Relaxed structures: Ca2MgPAs

Films of Ca2MgPAs were cut with (010), (100) or (110) faces. Each has the bulk's composition, and bare surfaces. Indices refer to the conventional cell of the ordered crystal (Cmc21). The in-plane lattice was held at the bulk's, and all atoms relaxed.

Ca2MgPAs (Cmc21), relaxed in r2SCAN+rVV10:
{"group": "Cmc2_1", "cell": {"a": 4.211, "b": 15.897, "c": 7.243}, "sites": [["As", "4a", 0, 0.4372, 0.796], ["Ca", "4a", 0, 0.0384, 0.0019], ["Ca", "4a", 0, 0.205, 0.3503], ["Mg", "4a", 0, 0.4015, 0.1595], ["P", "4a", 0, 0.1757, 0.749]]}

The (010) surface of Ca2MgPAs (Cmc21), 7.9 Å film, relaxed in HSE06:
10
Lattice="7.3032 0 0 0 4.2197 0 0 0 19.4894" pbc="T T F"
Ca 2.691 2.11 6.786
P 5.401 2.11 7.038
Mg 4.865 0 8.122
As 2.103 0 8.653
Ca 7.263 2.11 9.154
Ca 3.612 2.11 10.336
As 5.755 0 10.836
Mg 1.213 0 11.368
P 1.749 2.11 12.452
Ca 6.342 2.11 12.704

The (010) surface of Ca2MgPAs (Cmc21), 7.9 Å film, relaxed in PBEsol:
10
Lattice="7.2053 0 0 0 4.1957 0 0 0 19.4894" pbc="T T F"
Ca 2.64 2.098 6.802
P 5.344 2.098 7.03
Mg 4.803 0 8.133
As 2.072 0 8.666
Ca 7.164 2.098 9.16
Ca 3.562 2.098 10.33
As 5.675 0 10.823
Mg 1.2 0 11.357
P 1.742 2.098 12.459
Ca 6.242 2.098 12.687

The (010) surface of Ca2MgPAs (Cmc21), 7.9 Å film, relaxed in r2SCAN:
10
Lattice="7.2838 0 0 0 4.2177 0 0 0 19.4894" pbc="T T F"
Ca 2.671 2.109 6.786
P 5.387 2.109 7.039
Mg 4.853 0 8.121
As 2.104 0 8.662
Ca 7.248 2.109 9.154
Ca 3.606 2.109 10.335
As 5.746 0 10.827
Mg 1.211 0 11.369
P 1.745 2.109 12.45
Ca 6.313 2.109 12.703

The (010) surface of Ca2MgPAs (Cmc21), 7.9 Å film, relaxed in r2SCAN+rVV10:
10
Lattice="7.2443 0 0 0 4.2122 0 0 0 19.4894" pbc="T T F"
Ca 2.644 2.106 6.784
P 5.366 2.106 7.037
Mg 4.83 0 8.119
As 2.092 0 8.666
Ca 7.211 2.106 9.164
Ca 3.589 2.106 10.326
As 5.714 0 10.823
Mg 1.208 0 11.371
P 1.744 2.106 12.452
Ca 6.266 2.106 12.705

The (100) surface of Ca2MgPAs (Cmc21), 8.4 Å film, relaxed in HSE06:
40
Lattice="7.3032 0 0 0 15.9525 0 0 0 19.2934" pbc="T T F"
Mg 4.648 1.157 6.334
Mg 0.996 14.795 6.334
As 2.098 1.16 6.483
P 1.7 5.71 6.457
P 5.351 10.243 6.457
As 5.749 14.793 6.483
Ca 3.714 7.594 6.679
Ca 0.063 8.358 6.679
Ca 6.531 4.634 6.863
Ca 2.88 11.319 6.863
Ca 2.624 3.407 8.313
Ca 6.275 12.545 8.313
P 5.391 2.704 8.404
P 1.739 13.248 8.404
Ca 0.003 0.682 8.478
Ca 3.655 15.27 8.478
As 5.781 6.843 8.663
As 2.129 9.109 8.663
Mg 1.202 6.484 8.769
Mg 4.854 9.468 8.769
Mg 4.854 1.492 10.525
Mg 1.202 14.46 10.525
As 2.129 1.133 10.63
As 5.781 14.819 10.63
Ca 3.655 7.294 10.816
Ca 0.003 8.659 10.816
P 1.739 5.272 10.889
P 5.391 10.68 10.889
Ca 6.275 4.569 10.98
Ca 2.624 11.383 10.98
Ca 2.88 3.342 12.43
Ca 6.531 12.61 12.43
Ca 0.063 0.382 12.614
Ca 3.714 15.571 12.614
P 5.351 2.266 12.836
As 5.749 6.817 12.811
As 2.098 9.136 12.811
P 1.7 13.686 12.836
Mg 0.996 6.819 12.96
Mg 4.648 9.133 12.96

The (100) surface of Ca2MgPAs (Cmc21), 8.4 Å film, relaxed in PBEsol:
40
Lattice="7.2053 0 0 0 15.7998 0 0 0 19.2934" pbc="T T F"
Mg 4.593 1.168 6.379
P 1.694 5.637 6.438
P 5.297 10.163 6.438
Mg 0.99 14.632 6.379
As 2.039 1.179 6.546
As 5.642 14.621 6.546
Ca 3.675 7.529 6.653
Ca 0.072 8.271 6.653
Ca 6.439 4.572 6.848
Ca 2.837 11.228 6.848
P 5.329 2.693 8.446
Ca 2.579 3.393 8.372
Ca 6.181 12.406 8.372
P 1.726 13.107 8.446
Ca 0.001 0.659 8.527
Ca 3.603 15.141 8.527
As 5.697 6.765 8.635
As 2.094 9.035 8.635
Mg 1.194 6.421 8.736
Mg 4.796 9.379 8.736
Mg 4.796 1.479 10.557
Mg 1.194 14.32 10.557
As 2.094 1.135 10.658
As 5.697 14.665 10.658
P 1.726 5.207 10.848
Ca 3.603 7.241 10.766
Ca 0.001 8.559 10.766
P 5.329 10.593 10.848
Ca 6.181 4.507 10.922
Ca 2.579 11.293 10.922
Ca 2.837 3.328 12.445
Ca 6.439 12.472 12.445
Ca 0.072 0.371 12.64
Ca 3.675 15.429 12.64
As 5.642 6.721 12.747
As 2.039 9.079 12.747
P 5.297 2.263 12.856
Mg 0.99 6.732 12.915
Mg 4.593 9.068 12.915
P 1.694 13.537 12.856

The (100) surface of Ca2MgPAs (Cmc21), 8.4 Å film, relaxed in r2SCAN:
40
Lattice="7.2838 0 0 0 15.9431 0 0 0 19.2934" pbc="T T F"
Mg 4.638 1.163 6.347
Mg 0.996 14.78 6.347
As 2.094 1.151 6.51
P 1.703 5.688 6.456
P 5.345 10.255 6.456
As 5.736 14.792 6.51
Ca 3.708 7.587 6.666
Ca 0.066 8.356 6.666
Ca 6.496 4.632 6.851
Ca 2.854 11.311 6.851
Ca 2.609 3.402 8.322
Ca 6.251 12.541 8.322
P 5.382 2.705 8.42
P 1.74 13.238 8.42
Ca 0.008 0.68 8.495
Ca 3.65 15.263 8.495
As 5.769 6.848 8.646
As 2.127 9.095 8.646
Mg 1.195 6.478 8.756
Mg 4.837 9.465 8.756
Mg 4.837 1.494 10.538
Mg 1.195 14.45 10.538
As 2.127 1.124 10.647
As 5.769 14.82 10.647
Ca 3.65 7.291 10.799
Ca 0.008 8.652 10.799
P 1.74 5.267 10.873
P 5.382 10.677 10.873
Ca 6.251 4.569 10.972
Ca 2.609 11.374 10.972
Ca 2.854 3.339 12.442
Ca 6.496 12.604 12.442
Ca 0.066 0.385 12.627
Ca 3.708 15.559 12.627
P 5.345 2.283 12.837
As 5.736 6.821 12.783
As 2.094 9.123 12.783
P 1.703 13.66 12.837
Mg 0.996 6.809 12.946
Mg 4.638 9.135 12.946

The (100) surface of Ca2MgPAs (Cmc21), 8.4 Å film, relaxed in r2SCAN+rVV10:
40
Lattice="7.2443 0 0 0 15.8964 0 0 0 19.2934" pbc="T T F"
Mg 4.612 1.164 6.353
P 1.702 5.664 6.445
P 5.325 10.232 6.445
Mg 0.99 14.733 6.353
As 2.07 1.158 6.524
As 5.692 14.738 6.524
Ca 3.695 7.57 6.648
Ca 0.073 8.327 6.648
Ca 6.458 4.604 6.84
Ca 2.836 11.293 6.84
Ca 2.587 3.396 8.348
Ca 6.209 12.5 8.348
P 5.357 2.695 8.438
P 1.735 13.201 8.438
Ca 0.007 0.662 8.512
Ca 3.63 15.234 8.512
As 5.736 6.823 8.634
As 2.114 9.073 8.634
Mg 1.194 6.459 8.739
Mg 4.816 9.437 8.739
Mg 4.816 1.489 10.555
Mg 1.194 14.407 10.555
As 2.114 1.125 10.659
As 5.736 14.771 10.659
Ca 3.63 7.286 10.781
Ca 0.007 8.61 10.781
Ca 6.209 4.552 10.946
P 1.735 5.253 10.855
P 5.357 10.643 10.855
Ca 2.587 11.344 10.946
Ca 2.836 3.345 12.453
Ca 6.458 12.552 12.453
Ca 0.073 0.378 12.646
Ca 3.695 15.518 12.646
P 5.325 2.284 12.848
As 5.692 6.79 12.769
As 2.07 9.107 12.769
P 1.702 13.612 12.848
Mg 0.99 6.784 12.94
Mg 4.612 9.112 12.94

The (110) surface of Ca2MgPAs (Cmc21), 12.2 Å film, relaxed in HSE06:
30
Lattice="7.3032 0 0 0 8.2506 0 0 0 24.8543" pbc="T T F"
Ca 3.468 7.694 6.661
P 1.852 5.611 7.041
Ca 6.506 5.212 7.442
As 2.211 1.572 8.116
Mg 4.735 1.964 8.22
As 5.764 7.827 8.532
Mg 1.138 7.404 8.64
Ca 2.594 4.343 9.45
P 5.541 3.808 9.645
Ca 0.078 1.685 10.222
Ca 3.597 0.395 10.633
P 1.713 6.653 11.123
Ca 6.214 6.187 11.277
Mg 4.786 3.13 11.985
As 2.167 2.592 12.195
As 5.818 0.669 12.659
Mg 1.134 0.13 12.87
Ca 2.562 5.324 13.577
P 5.365 4.858 13.732
Ca 7.249 2.865 14.221
Ca 3.729 1.575 14.632
P 1.889 7.703 15.21
Ca 6.246 7.168 15.404
Mg 4.789 4.107 16.214
As 2.113 3.684 16.323
Mg 1.083 1.297 16.634
As 5.862 1.689 16.738
Ca 2.855 6.299 17.412
P 5.503 5.9 17.813
Ca 7.12 3.817 18.193

The (110) surface of Ca2MgPAs (Cmc21), 12.2 Å film, relaxed in PBEsol:
30
Lattice="7.2053 0 0 0 8.1737 0 0 0 24.8543" pbc="T T F"
Ca 3.422 7.622 6.686
P 1.848 5.525 7.073
Ca 6.407 5.147 7.453
As 2.154 1.561 8.13
Mg 4.684 1.955 8.208
As 5.67 7.727 8.57
Mg 1.127 7.31 8.673
Ca 2.554 4.291 9.486
P 5.483 3.781 9.661
Ca 0.07 1.652 10.24
Ca 3.552 0.41 10.632
P 1.711 6.574 11.131
Ca 6.125 6.128 11.279
Mg 4.734 3.105 11.987
As 2.121 2.584 12.189
As 5.723 0.646 12.665
Mg 1.131 0.125 12.867
Ca 2.522 5.276 13.575
P 5.314 4.829 13.724
Ca 7.155 2.82 14.223
Ca 3.672 1.578 14.614
P 1.881 7.622 15.194
Ca 6.156 7.112 15.369
Mg 4.729 4.094 16.182
As 2.067 3.677 16.285
Mg 1.081 1.275 16.646
As 5.757 1.669 16.724
Ca 2.804 6.257 17.402
P 5.45 5.879 17.781
Ca 7.025 3.781 18.168

The (110) surface of Ca2MgPAs (Cmc21), 12.2 Å film, relaxed in r2SCAN:
30
Lattice="7.2838 0 0 0 8.2458 0 0 0 24.8543" pbc="T T F"
Ca 3.46 7.694 6.653
P 1.847 5.608 7.047
Ca 6.473 5.211 7.434
As 2.21 1.563 8.128
Mg 4.73 1.962 8.212
As 5.749 7.822 8.533
Mg 1.132 7.398 8.641
Ca 2.578 4.331 9.454
P 5.528 3.804 9.646
Ca 0.08 1.681 10.225
Ca 3.595 0.4 10.632
P 1.714 6.651 11.12
Ca 6.191 6.188 11.275
Mg 4.776 3.129 11.986
As 2.163 2.589 12.196
As 5.805 0.67 12.658
Mg 1.134 0.13 12.869
Ca 2.549 5.316 13.579
P 5.356 4.853 13.734
Ca 7.237 2.858 14.222
Ca 3.722 1.577 14.629
P 1.886 7.7 15.208
Ca 6.22 7.173 15.4
Mg 4.773 4.106 16.213
As 2.107 3.682 16.321
Mg 1.088 1.296 16.642
As 5.851 1.695 16.726
Ca 2.831 6.293 17.42
P 5.489 5.896 17.807
Ca 7.102 3.81 18.201

The (110) surface of Ca2MgPAs (Cmc21), 12.2 Å film, relaxed in r2SCAN+rVV10:
30
Lattice="7.2443 0 0 0 8.2225 0 0 0 24.8543" pbc="T T F"
Ca 3.441 7.676 6.647
P 1.847 5.579 7.053
Ca 6.429 5.188 7.433
As 2.188 1.561 8.129
Mg 4.708 1.961 8.205
As 5.714 7.794 8.543
Mg 1.13 7.369 8.646
Ca 2.556 4.313 9.469
P 5.503 3.792 9.654
Ca 0.079 1.666 10.23
Ca 3.58 0.408 10.628
P 1.711 6.63 11.12
Ca 6.15 6.17 11.275
Mg 4.755 3.121 11.988
As 2.147 2.586 12.193
As 5.769 0.663 12.661
Mg 1.132 0.128 12.866
Ca 2.528 5.302 13.579
P 5.334 4.842 13.734
Ca 7.202 2.841 14.226
Ca 3.702 1.584 14.624
P 1.881 7.68 15.2
Ca 6.179 7.159 15.385
Mg 4.752 4.103 16.208
As 2.092 3.678 16.311
Mg 1.086 1.288 16.649
As 5.811 1.688 16.726
Ca 2.807 6.283 17.422
P 5.469 5.893 17.801
Ca 7.064 3.796 18.207
